Relaxed structures: La2PtAl3

One point defect at a time was put into La2PtAl3: La vacancy; Pt vacancy; N interstitial. The perfect cell has 24 atoms. Its lattice was held, and the atoms relaxed.

La2PtAl3 (R-3m), relaxed in PBEsol:
{"group": "R-3m", "cell": {"a": 5.627, "c": 13.509}, "sites": [["Al", "9d", 0, 0.5, 0.5], ["La", "6c", 0, 0, 0.3754], ["Pt", "3a", 0, 0, 0]]}

La2PtAl3 (R-3m), relaxed in r2SCAN+SOC:
{"group": "R-3m", "cell": {"a": 5.668, "c": 13.667}, "sites": [["Al", "9d", 0, 0.5, 0.5], ["La", "6c", 0, 0, 0.3754], ["Pt", "3a", 0, 0, 0]]}

A neutral La vacancy in La2PtAl3 (R-3m), 24-atom cell, relaxed in r2SCAN:
{"group": "R3m", "cell": {"a": 11.345, "c": 13.665}, "sites": [["Al", "9b", 0.0831, 0.1662, 0.1628], ["Al", "9b", 0.1683, 0.0842, 0.8381], ["Al", "18c", 0.0843, 0.4168, 0.1674], ["La", "3a", 0, 0, 0.3829], ["La", "9b", 0.0232, 0.5116, 0.3726], ["La", "9b", 0.1667, 0.3334, 0.9569], ["Pt", "3a", 0, 0, 0.0034], ["Pt", "9b", 0.0112, 0.5056, 0.9976]]}

A neutral La vacancy in La2PtAl3 (R-3m), 24-atom cell, relaxed in PBEsol:
{"group": "R3m", "cell": {"a": 11.253, "c": 13.509}, "sites": [["Al", "9b", 0.083, 0.1659, 0.1629], ["Al", "9b", 0.1688, 0.0844, 0.8372], ["Al", "18c", 0.0847, 0.417, 0.1678], ["La", "3a", 0, 0, 0.3817], ["La", "9b", 0.021, 0.5105, 0.373], ["La", "9b", 0.1669, 0.3338, 0.957], ["Pt", "3a", 0, 0, 0.0017], ["Pt", "9b", 0.0096, 0.5048, 0.9983]]}

A neutral La vacancy in La2PtAl3 (R-3m), 24-atom cell, relaxed in r2SCAN+SOC:
{"group": "R3m", "cell": {"a": 11.336, "c": 13.667}, "sites": [["Al", "9b", 0.0831, 0.1662, 0.1629], ["Al", "9b", 0.1684, 0.0842, 0.838], ["Al", "18c", 0.0842, 0.4166, 0.1674], ["La", "3a", 0, 0, 0.3824], ["La", "9b", 0.0001, 0.5, 0.6239], ["La", "9b", 0.0231, 0.5116, 0.3724], ["Pt", "3a", 0, 0, 0.0033], ["Pt", "9b", 0.0116, 0.5058, 0.9977]]}

A neutral Pt vacancy in La2PtAl3 (R-3m), 24-atom cell, relaxed in r2SCAN:
{"group": "R-3m", "cell": {"a": 11.345, "c": 13.665}, "sites": [["Al", "18g", 0, 0.2493, 0.5], ["Al", "18h", 0.0849, 0.1699, 0.177], ["La", "6c", 0, 0, 0.3794], ["La", "18h", 0.0045, 0.5022, 0.623], ["Pt", "9e", 0, 0.5, 0]]}

A neutral Pt vacancy in La2PtAl3 (R-3m), 24-atom cell, relaxed in PBEsol:
{"group": "R-3m", "cell": {"a": 11.253, "c": 13.509}, "sites": [["Al", "18g", 0, 0.2494, 0.5], ["Al", "18h", 0.0844, 0.1688, 0.1756], ["La", "6c", 0, 0, 0.3787], ["La", "18h", 0.0035, 0.5018, 0.6232], ["Pt", "9e", 0, 0.5, 0]]}

A neutral Pt vacancy in La2PtAl3 (R-3m), 24-atom cell, relaxed in r2SCAN+SOC:
{"group": "R-3m", "cell": {"a": 11.336, "c": 13.667}, "sites": [["Al", "18g", 0, 0.2492, 0.5], ["Al", "18h", 0.085, 0.1699, 0.177], ["La", "6c", 0, 0, 0.3791], ["La", "18h", 0.0042, 0.5021, 0.6233], ["Pt", "9e", 0, 0.5, 0]]}

A neutral N interstitial in La2PtAl3 (R-3m), 24-atom cell, relaxed in r2SCAN:
25
Lattice="-5.6727 3.2751 -4.555 5.6727 3.2751 -4.555 0 -6.5502 -4.555" pbc="T T T"
Al 1.326 0.815 -11.394
La -2.903 -1.672 -9.715
La 2.79 -1.672 -9.715
La -0.057 3.259 -9.704
Pt 5.616 -3.304 -9.066
Pt -2.762 1.628 -9.126
Pt 2.648 1.628 -9.126
La -0.057 -0.233 -8.447
Al -2.961 0.011 -6.879
Al 2.847 0.011 -6.879
Al -1.482 2.426 -6.885
Al 1.368 2.426 -6.885
Al 4.202 2.419 -6.851
Al -0.057 4.881 -6.867
Al -1.637 -2.527 -6.85
Al 1.524 -2.527 -6.85
Al 4.233 -2.46 -6.839
N -0.057 -1.761 -6.325
La -0.057 0.098 -5.048
Pt -0.057 3.22 -4.711
La -0.057 -3.213 -4.137
La -2.882 1.61 -4
La 2.768 1.61 -4
Al 1.358 -0.856 -2.296
Al -0.057 1.55 -2.219

A neutral N interstitial in La2PtAl3 (R-3m), 24-atom cell, relaxed in PBEsol:
25
Lattice="-5.6265 3.2485 -4.503 5.6265 3.2485 -4.503 0 -6.4969 -4.503" pbc="T T T"
Al 1.321 0.809 -11.268
La -2.878 -1.653 -9.607
La 2.765 -1.653 -9.607
La -0.056 3.232 -9.582
Pt 5.57 -3.272 -8.964
Pt -2.744 1.615 -9.022
Pt 2.632 1.615 -9.022
La -0.056 -0.221 -8.351
Al -1.607 -2.538 -6.811
Al 1.494 -2.538 -6.811
Al 4.193 -2.439 -6.765
Al -2.928 0.001 -6.793
Al 2.816 0.001 -6.793
Al -1.471 2.408 -6.8
Al 1.358 2.408 -6.8
Al 4.169 2.399 -6.77
Al -0.056 4.842 -6.785
N -0.056 -1.724 -6.238
La -0.056 0.126 -4.979
Pt -0.056 3.205 -4.616
La -0.056 -3.175 -4.095
La -2.869 1.582 -3.962
La 2.757 1.582 -3.962
Al 1.345 -0.849 -2.267
Al -0.056 1.546 -2.191

A neutral N interstitial in La2PtAl3 (R-3m), 24-atom cell, relaxed in r2SCAN+SOC:
25
Lattice="-5.6679 3.2723 -4.5555 5.6679 3.2723 -4.5555 0 -6.5447 -4.5555" pbc="T T T"
Al 1.325 0.814 -11.395
La -2.902 -1.67 -9.712
La 2.789 -1.67 -9.712
La -0.057 3.256 -9.7
Pt 5.611 -3.3 -9.064
Pt -2.759 1.627 -9.126
Pt 2.646 1.627 -9.126
La -0.057 -0.232 -8.45
Al -2.96 0.011 -6.878
Al 2.846 0.011 -6.878
Al -1.481 2.422 -6.885
Al 1.368 2.422 -6.885
Al -0.057 4.877 -6.867
Al -1.637 -2.525 -6.848
Al 1.524 -2.525 -6.848
Al 4.23 -2.458 -6.84
Al 4.199 2.417 -6.85
N -0.057 -1.753 -6.337
La -0.057 0.093 -5.045
Pt -0.057 3.216 -4.72
La -0.057 -3.212 -4.141
La -2.878 1.609 -4.005
La 2.765 1.609 -4.005
Al 1.355 -0.855 -2.294
Al -0.057 1.551 -2.221
